Relaxed structures: La5Sn3Br

One point defect at a time was put into La5Sn3Br: Br vacancy; Sn vacancy. The perfect cell has 36 atoms. Its lattice was held, and the atoms relaxed.

A neutral Br vacancy in La5Sn3Br (P63/mcm), 36-atom cell, relaxed in r2SCAN:
{"group": "P-31m", "cell": {"a": 9.72, "c": 14.037}, "sites": [["Br", "1b", 0, 0, 0.5], ["Br", "2e", 0, 0, 0.2453], ["La", "2c", "1/3", "2/3", 0], ["La", "2d", "1/3", "2/3", 0.5], ["La", "4h", "1/3", "2/3", 0.247], ["La", "6k", 0, 0.2596, 0.1173], ["La", "6k", 0, 0.266, 0.6269], ["Sn", "6k", 0, 0.3854, 0.8758], ["Sn", "6k", 0, 0.3864, 0.3752]]}

A neutral Br vacancy in La5Sn3Br (P63/mcm), 36-atom cell, relaxed in PBEsol:
{"group": "P-31m", "cell": {"a": 9.598, "c": 13.651}, "sites": [["Br", "1b", 0, 0, 0.5], ["Br", "2e", 0, 0, 0.244], ["La", "2c", "1/3", "2/3", 0], ["La", "2d", "1/3", "2/3", 0.5], ["La", "4h", "1/3", "2/3", 0.2466], ["La", "6k", 0, 0.2617, 0.1185], ["La", "6k", 0, 0.2648, 0.627], ["Sn", "6k", 0, 0.385, 0.8754], ["Sn", "6k", 0, 0.3868, 0.3751]]}

A neutral Sn vacancy in La5Sn3Br (P63/mcm), 36-atom cell, relaxed in r2SCAN:
{"group": "Amm2", "cell": {"a": 14.037, "b": 16.836, "c": 9.72}, "sites": [["Br", "4c", 0.1222, 0, 0.9895], ["Br", "4c", 0.3761, 0, 0.0058], ["La", "2a", 0, 0, 0.2734], ["La", "2b", 0.5, 0, 0.2763], ["La", "4c", 0.2596, 0, 0.7332], ["La", "4d", 0, 0.1399, 0.8607], ["La", "4e", 0.5, 0.1354, 0.8676], ["La", "8f", 0.1333, 0.1731, 0.4989], ["La", "8f", 0.2473, 0.1329, 0.1337], ["La", "8f", 0.368, 0.1669, 0.5008], ["Sn", "2b", 0.5, 0, 0.6193], ["Sn", "4c", 0.2424, 0, 0.3882], ["Sn", "4d", 0, 0.1902, 0.1897], ["Sn", "4e", 0.5, 0.1922, 0.1944], ["Sn", "8f", 0.2502, 0.192, 0.8062]]}

A neutral Sn vacancy in La5Sn3Br (P63/mcm), 36-atom cell, relaxed in PBEsol:
{"group": "Amm2", "cell": {"a": 13.651, "b": 16.625, "c": 9.598}, "sites": [["Br", "4c", 0.1239, 0, 0.0061], ["Br", "4c", 0.3775, 0, 0.9909], ["La", "2a", 0, 0, 0.276], ["La", "2b", 0.5, 0, 0.2689], ["La", "4c", 0.2412, 0, 0.7344], ["La", "4d", 0, 0.1347, 0.8688], ["La", "4e", 0.5, 0.1389, 0.8596], ["La", "8f", 0.132, 0.166, 0.501], ["La", "8f", 0.2526, 0.1325, 0.1333], ["La", "8f", 0.3673, 0.1733, 0.4979], ["Sn", "2a", 0, 0, 0.6198], ["Sn", "4c", 0.2572, 0, 0.3882], ["Sn", "4d", 0, 0.1928, 0.195], ["Sn", "4e", 0.5, 0.1903, 0.1895], ["Sn", "8f", 0.2492, 0.1921, 0.8066]]}
